Relaxed structures: BaHfCCl

One point defect at a time was put into BaHfCCl: C vacancy; Cl-on-C antisite; Cl vacancy. The perfect cell has 28 atoms. Its lattice was held, and the atoms relaxed.

BaHfCCl (R3m), relaxed in PBE (VASP):
{"group": "R3m", "cell": {"a": 3.573, "c": 22.76}, "sites": [["Ba", "3a", 0, 0, 0.2324], ["C", "3a", 0, 0, 0.4754], ["Cl", "3a", 0, 0, 0.0197], ["Hf", "3a", 0, 0, 0.7724]]}

A neutral C vacancy in BaHfCCl (R3m), 28-atom cell, relaxed in PBE (VASP):
{"group": "R3", "cell": {"a": 9.454, "c": 22.76}, "sites": [["Ba", "3a", 0, 0, 0.6257], ["Ba", "9b", 0.049, 0.8085, 0.291], ["Ba", "9b", 0.1431, 0.4279, 0.6244], ["C", "9b", 0.0488, 0.8091, 0.0484], ["C", "9b", 0.1415, 0.4273, 0.3821], ["Cl", "3a", 0, 0, 0.8377], ["Cl", "9b", 0.0466, 0.8108, 0.5035], ["Cl", "9b", 0.1434, 0.4299, 0.8363], ["Hf", "3a", 0, 0, 0.0835], ["Hf", "9b", 0.0458, 0.8084, 0.7512], ["Hf", "9b", 0.1304, 0.4129, 0.087]]}

A neutral Cl-on-C antisite in BaHfCCl (R3m), 28-atom cell, relaxed in PBE (VASP):
{"group": "R3", "cell": {"a": 9.454, "c": 22.76}, "sites": [["Ba", "3a", 0, 0, 0.6261], ["Ba", "9b", 0.0499, 0.8043, 0.2893], ["Ba", "9b", 0.1448, 0.4299, 0.6239], ["C", "9b", 0.0482, 0.8089, 0.0467], ["C", "9b", 0.1422, 0.4298, 0.3811], ["Cl", "3a", 0, 0, 0.3835], ["Cl", "3a", 0, 0, 0.8376], ["Cl", "9b", 0.0466, 0.8109, 0.5042], ["Cl", "9b", 0.1509, 0.4302, 0.8382], ["Hf", "3a", 0, 0, 0.082], ["Hf", "9b", 0.0454, 0.8078, 0.7499], ["Hf", "9b", 0.1119, 0.3898, 0.0903]]}

A neutral Cl vacancy in BaHfCCl (R3m), 28-atom cell, relaxed in PBE (VASP):
{"group": "R3", "cell": {"a": 9.454, "c": 22.76}, "sites": [["Ba", "3a", 0, 0, 0.7668], ["Ba", "9b", 0.0467, 0.8085, 0.4342], ["Ba", "9b", 0.1434, 0.4302, 0.7662], ["C", "3a", 0, 0, 0.5246], ["C", "9b", 0.0469, 0.8086, 0.1914], ["C", "9b", 0.1429, 0.4287, 0.5246], ["Cl", "9b", 0.0479, 0.8091, 0.647], ["Cl", "9b", 0.1421, 0.4292, 0.9803], ["Hf", "3a", 0, 0, 0.228], ["Hf", "9b", 0.0472, 0.8126, 0.8953], ["Hf", "9b", 0.1427, 0.4278, 0.2277]]}
